Relaxed structures: NbFe2

Biaxial strain was applied to NbFe2 in the (0001) plane. Positive strain is tensile. The atoms and the rest of the lattice relaxed, so that the only stress is the imposed one.

NbFe2 (P63/mmc), spin-polarized, relaxed in PBE (VASP):
{"group": "P6_3/mmc", "cell": {"a": 4.793, "c": 7.834}, "sites": [["Fe", "2a", 0, 0, 0], ["Fe", "6h", 0.1682, 0.3364, 0.75], ["Nb", "4f", "1/3", "2/3", 0.063]]}

NbFe2 (P63/mmc), -1% biaxial strain in the (0001) plane, spin-polarized, relaxed in PBE (VASP):
{"group": "P6_3/mmc", "cell": {"a": 4.746, "c": 7.895}, "sites": [["Fe", "2a", 0, 0, 0], ["Fe", "6h", 0.1681, 0.3362, 0.75], ["Nb", "4f", "1/3", "2/3", 0.0643]]}

NbFe2 (P63/mmc), +1% biaxial strain in the (0001) plane, spin-polarized, relaxed in PBE (VASP):
{"group": "P6_3/mmc", "cell": {"a": 4.842, "c": 7.778}, "sites": [["Fe", "2a", 0, 0, 0], ["Fe", "6h", 0.1684, 0.3368, 0.75], ["Nb", "4f", "1/3", "2/3", 0.0621]]}

NbFe2 (P63/mmc), +2% biaxial strain in the (0001) plane, spin-polarized, relaxed in PBE (VASP):
{"group": "P6_3/mmc", "cell": {"a": 4.89, "c": 7.73}, "sites": [["Fe", "2a", 0, 0, 0], ["Fe", "6h", 0.1687, 0.3374, 0.75], ["Nb", "4f", "1/3", "2/3", 0.0614]]}

NbFe2 (P63/mmc), +2% biaxial strain in the (0001) plane, other dimensions held, spin-polarized, relaxed in PBE (VASP):
{"group": "P6_3/mmc", "cell": {"a": 4.89, "c": 7.834}, "sites": [["Fe", "2a", 0, 0, 0], ["Fe", "6h", 0.1684, 0.3367, 0.75], ["Nb", "4f", "1/3", "2/3", 0.0611]]}
